Trigonal BiVH6 from first principles

BiVH6 was modelled from BiCrF6 (R-3) by replacing Cr by V, then replacing F by H.

How was it computed?
r2SCAN: meta-GGA DFT (VASP), gave the structure
PBEsol: plane-wave DFT (VASP), relaxed for itself
LDA+U: local-orbital DFT (GPAW; U = 3.25 eV on V 3d), at the r2SCAN geometry

Computing times, on virtual CPUs of a shared Intel Xeon server
Method | k-points | One run
r2SCAN (VASP) | 8×8×8 | not given
r2SCAN (GPAW) | 8×8×8 | 2.5 min on 8 CPUs
PBEsol (VASP) | 8×8×8 | not given
LDA+U (GPAW) | 8×8×8 | 10 min on 6 CPUs
LAK (VASP) | 8×8×8 | not given
TASK (VASP) | 8×8×8 | not given
RPA@PBEsol (VASP) | n/a | not given
PBEsol+DMFT (w2dynamics) | 8×8×8 | not given
One run is the wall time to compute the 8-atom cell from scratch, at fixed geometry with those k-points, plus any analysis of its bands, orbitals and charges, which differs between methods. The RPA's time for a cell covers about twenty starts of its program, on the primitive cell and several k-meshes, which count as one run. DMFT's k-points and times are for primitive cells, which can have fewer atoms, and one run covers its bands and all the iterations of its loop.

A machine-learned potential finds that this structure, once disturbed, distorts and gains at least 232 meV per atom. Relaxed with r2SCAN (GPAW) in place of r2SCAN (VASP), this cell has proportions that differ by 9%, so its geometry is uncertain. Spin-orbit coupling is left out of the properties listed below, though the crystal holds Bi. The spins were started parallel, and another order may lie lower.

Where are the atoms?
The crystal is trigonal (R-3). Its primitive cell in POSCAR format:
BiVH6
1.0
2.4201 1.3973 4.4429
-2.4201 1.3973 4.4429
0 -2.7945 4.4429
H V Bi
6 1 1
Direct
0.7144 0.1168 0.4361
0.2856 0.8832 0.5639
0.1168 0.4361 0.7144
0.8832 0.5639 0.2856
0.4361 0.7144 0.1168
0.5639 0.2856 0.8832
0.5 0.5 0.5
0 0 0

What does the calculation predict?
Band gap (eV): r2SCAN gives 0.00, PBEsol gives 0.00, LDA+U gives 0.95
Formation energy (eV/atom): r2SCAN gives 0.435, PBEsol gives 0.447
Spin moment per atom (μB): r2SCAN gives 0.25, PBEsol gives 0.26, LDA+U gives 0.25
Volume per atom (Å³): r2SCAN gives 11.27, PBEsol gives 10.00

It has no band gap in r2SCAN, and the states at the Fermi level are mainly V d. In GPAW, r2SCAN gives a band gap of 0.65 eV and a volume per atom of 11.89 Å³. The hybrid HSE06 in the program VASP has no result, as it failed a test of convergence. Dynamical mean-field theory (PBEsol+DMFT in w2dynamics; U = 5.8 eV and J = 0.64 eV on V d) describes the paramagnet at 600 K. Such results depend on U and J. The paramagnet is a bad metal, in which d electrons of V scatter too strongly to form quasiparticles, so it has no mass enhancement. It has unscreened d moments of up to 2.2 μB.

What is known of its stability?
In r2SCAN it is unstable against its elements. The RPA's numerical error is about 5 meV per atom in a crystal with a clear gap and 15 in one without (40 in a magnetic metal), or at times three times that, so it doesn't resolve smaller differences. In RPA@PBEsol (VASP), at the r2SCAN geometry and so with some strain energy, this crystal's formation energy from the elements is 0.524 eV/atom.